Computed properties of PdCuTe2Se2 (P2)

This crystal was derived from PdCuTe4 (P2/m) by making a 2 + 2 superlattice of Te and Se (010) planes ({11-20} on the underlying hexagonal axes).

Method
The geometry is from r2SCAN (our DFT code, 500 eV cutoff) under symmetry constraints. Values from the hybrid HSE06 (our DFT code), PBEsol (our DFT code) and the machine-learned potential SevenNet-0 follow a separate relaxation.

Computing times, on virtual CPUs of a shared AMD EPYC server
Method | k-points | One run
r2SCAN (our DFT code) | 6×5×4 | 3.8 min on 1 CPU
r2SCAN (GPAW) | 6×5×4 | not given
PBEsol (our DFT code) | 6×5×4 | 2 min on 1 CPU
TASK (VASP) | 6×5×4 | not given
HSE06 (our DFT code) | 6×5×4 | 1.9 min on 8 CPUs
SevenNet-0 | n/a | under 1 s on 1 CPU
One run is the wall time to compute the 12-atom cell from scratch, at fixed geometry with those k-points, plus any analysis of its bands, orbitals and charges, which differs between methods.

A machine-learned potential finds that this structure, once disturbed, distorts and gains at least 10 meV per atom. HSE06 tends to make a metal's bands too wide and its moments too large, so a GGA is often nearer to measurement. The density of states is a broadened average over interpolated bands, and can be 20% or more from the value at the Fermi level itself.

Structure
The crystal is monoclinic (P2). Its primitive cell in POSCAR format:
PdCuTe2Se2
1.0
0.1354 -5.01 0
-6.8319 0.1691 0
0 0 -7.7129
Cu Pd Se Te
2 2 4 4
Direct
0 0 0.979
0 0 0.518
0 0.5 0.7635
0 0.5 0.2409
0.7391 0.2996 0.0051
0.2609 0.7004 0.0051
0.7457 0.8047 0.7495
0.2543 0.1953 0.7495
0.7249 0.3112 0.5015
0.2751 0.6888 0.5015
0.7155 0.8148 0.2432
0.2845 0.1852 0.2432

Properties
Property | r2SCAN | HSE06 | PBEsol | SevenNet-0
Formation energy (eV/atom) | −0.159 | −0.156 | −0.189 | −0.206
Volume per atom (Å³) | 21.99 | 21.83 | 21.04 | 22.85
Bulk modulus (GPa) | n/a | n/a | 71 | n/a
Density of states within 0.4 eV of E_F (states/eV per atom) | 0.50 | 0.35 | 0.52 | n/a
Shear modulus (GPa) | n/a | n/a | 26 | n/a
Debye temperature from elasticity (K) | n/a | n/a | 221 | n/a

It has no band gap in r2SCAN. It has none in HSE06 either.

Stability
At 0 K, PBEsol finds no imaginary vibration at the zone centre, though SevenNet-0 finds a vibration that is very soft or unstable.